Magnetic moments of Hf4Ni4Si7 (I4/mmm)

The starting structure is Materials Project mp-1194182.

Method
VASP relaxed the atoms and the lattice in PBE, with PBE PAW potentials (Si, Ni_pv, Hf_pv), a 520 eV cutoff, Gaussian smearing of 0.1 eV and 6×6×6 k-points along the computed cell's own vectors. The spins are collinear and spin–orbit coupling is left out, so no moment has an orbital part. An atom's moment is the part within a sphere round it, so the atoms' moments needn't add up to the cell's.

Computing times, on virtual CPUs of a shared Intel Xeon server
Method | k-points | Work | Runs | Total CPU time
PBE (VASP) | 6×6×6 | 1 cell of 30 atoms, relaxed | 4 | 11 h
A total includes any relaxation, mostly from another method's geometry, and further runs for band edges, spin states, other properties or references, whose cells and meshes can differ.

The PBE formation energy is against the pure elements, each relaxed by the same method, and has no fitted corrections. In a test on known compounds, such values lay typically 0.05 eV per atom from measured enthalpies, and over 0.18 in one case of ten. It doesn't show whether the crystal is stable against other compounds.

Structure
The crystal is tetragonal (I4/mmm). Its 30-atom cell in POSCAR format:
Hf4Ni4Si7
1.0
-6.4419 6.4419 2.5525
6.4419 -6.4419 2.5525
6.4419 6.4419 -2.5525
Si Ni Hf
14 8 8
Direct
0.5 0.0911 0.5911
0.5 0.9089 0.4089
0.9089 0.5 0.4089
0.0911 0.5 0.5911
0.7508 0.7508 0
0.2492 0.2492 0
0.2912 0.2912 0.5824
0.7088 0.7088 0.4176
0.7088 0.2912 0
0.2912 0.7088 0
0 0.2958 0.2958
0 0.7042 0.7042
0.7042 0 0.7042
0.2958 0 0.2958
0.397 0.897 0.794
0.103 0.603 0.206
0.103 0.897 0.5
0.397 0.603 0.5
0.603 0.397 0.5
0.897 0.103 0.5
0.897 0.397 0.794
0.603 0.103 0.206
0.1368 0.1368 0.2735
0.8632 0.8632 0.7265
0.8632 0.1368 0
0.1368 0.8632 0
0.5 0.3056 0.8056
0.5 0.6944 0.1944
0.6944 0.5 0.1944
0.3056 0.5 0.8056

Spin moments in μB, in the same order of atoms:
PBE: 0.00 0.00 0.00 0.00 0.00 0.00 0.00 0.00 0.00 0.00 0.00 0.00 0.00 0.00 0.00 0.00 0.00 0.00 0.00 0.00 0.00 0.00 0.00 0.00 0.00 0.00 0.00 0.00 0.00 0.00

Results
Property | Method and value
Net spin moment of the 30-atom cell | PBE gives 0.00 μB
Formation energy | PBE gives −0.738 eV/atom
Volume | PBE gives 14.12 Å³ per atom

In PBE the state given has no atom with a moment of 0.1 μB or more, and no gap or one of under 0.1 eV. Its spins started with sizes of 1.5 μB on Ni. The crystal was first relaxed from a start with parallel spins, and two other patterns of signs were then tried at that geometry. Both ended with much the same moments as the first. An order that wasn't tried may lie lower. The relaxation kept the symmetry of the atoms and their starting spins. Any distortions of under 0.02 Å were then averaged out.